Relaxed structures: InGaAs2

In InGaAs2, one As atom in 16 was replaced by S or Se. All runs used one cell of 32 atoms, in which the atoms and the lattice relaxed.

S substituting for As in InGaAs2 (P-4m2), 1 in 16, relaxed in PBE (GPAW):
{"group": "Fmm2", "cell": {"a": 16.819, "b": 16.961, "c": 11.987}, "sites": [["As", "4a", 0, 0, 0.9907], ["As", "8b", 0.25, 0.25, 0.4909], ["As", "8c", 0, 0.25, 0.9919], ["As", "8d", 0.2489, 0, 0.4892], ["As", "16e", 0.1241, 0.1255, 0.7579], ["As", "16e", 0.1252, 0.1239, 0.2592], ["Ga", "8c", 0, 0.125, 0.8759], ["Ga", "8c", 0, 0.1263, 0.3748], ["Ga", "16e", 0.2497, 0.1253, 0.8751], ["In", "8d", 0.1256, 0, 0.1244], ["In", "8d", 0.1257, 0, 0.6262], ["In", "16e", 0.125, 0.2493, 0.1258], ["S", "4a", 0, 0, 0.4907]]}

Se substituting for As in InGaAs2 (P-4m2), 1 in 16, relaxed in PBE (GPAW):
{"group": "Fmm2", "cell": {"a": 16.861, "b": 17.013, "c": 12.019}, "sites": [["As", "4a", 0, 0, 0.9907], ["As", "8b", 0.25, 0.25, 0.4908], ["As", "8c", 0, 0.2488, 0.9919], ["As", "8d", 0.2499, 0, 0.4892], ["As", "16e", 0.1246, 0.126, 0.7589], ["As", "16e", 0.1257, 0.1245, 0.2581], ["Ga", "8c", 0, 0.1244, 0.8759], ["Ga", "8c", 0, 0.1304, 0.371], ["Ga", "16e", 0.2499, 0.1255, 0.8757], ["In", "8d", 0.125, 0, 0.1245], ["In", "8d", 0.1295, 0, 0.6302], ["In", "16e", 0.1254, 0.2497, 0.1252], ["Se", "4a", 0, 0, 0.4907]]}
